Computed properties of Ag2TeS2Se (Cmc21)

The starting structure is a calculated one from the Alexandria database (agm004751362).

We optimised the atoms and lattice with plane-wave HSE06 in our DFT code, keeping the symmetry. We then ran MS1 (VASP) on the result. For comparison we relaxed it with r2SCAN (our DFT code) and the machine-learned potential PET-OMAD-S.

Computing times, on virtual CPUs of a shared AMD EPYC server
Method | k-points | One run
HSE06 (our DFT code) | 4×4×4 | 2.4 min on 4 CPUs
r2SCAN (our DFT code) | 4×4×4 | 2.3 min on 1 CPU
MS1 (VASP) | 4×4×4 | not given
HISS (our DFT code) | 2×2×3 | 1.9 min on 1 CPU
PET-OMAD-S | n/a | under 1 s on 1 CPU
One run is the wall time to compute the 12-atom cell from scratch, at fixed geometry with those k-points, plus any analysis of its bands, orbitals and charges, which differs between methods.

Spin-orbit coupling is left out of the properties listed below, though the crystal holds Te. The formation energy's elemental references include the S8 molecule. MS1 is a meta-GGA “made simple”, with one fitted parameter. MS1 typically makes a semiconductor's gap 0.6 eV too narrow.

Property | Method and value
Band gap (eV) | HSE06 gives 2.14, r2SCAN gives 1.40, MS1 gives 1.56
Formation energy (eV/atom) | HSE06 gives −0.064, r2SCAN gives −0.055, PET-OMAD-S gives 0.031
Volume per atom (Å³) | HSE06 gives 27.53, r2SCAN gives 26.83, PET-OMAD-S gives 25.68
Bulk modulus (GPa) | PET-OMAD-S gives 41
Harmonic-mean electron mass (m_e) | r2SCAN gives 1.101, MS1 gives 1.126
Harmonic-mean hole mass (m_e) | r2SCAN gives 0.92, MS1 gives 1.02
Highest TO phonon at Γ (cm⁻¹) | PET-OMAD-S gives 318

In HSE06 the gap is indirect.

At 0 K, PBEsol in our DFT code finds almost no stiffness against one strain, though PBEsol in the program VASP finds no imaginary vibration at the zone centre.

Orthorhombic, Cmc21 (No. 36), with a = 11.496 Å, b = 8.711 Å, c = 6.597 Å
S 8b (0.1723, 0.140, 0.110)
Se 4a (0, 0.688, 0.165)
Ag 8b (0.3317, 0.355, 0.003)
Te 4a (0, 0.281, 0.043)

Ag has 3 S at 2.58 to 2.71 and 1 Se at 2.64 Å; Te has 2 S at 2.37 and 1 Se at 2.50 Å.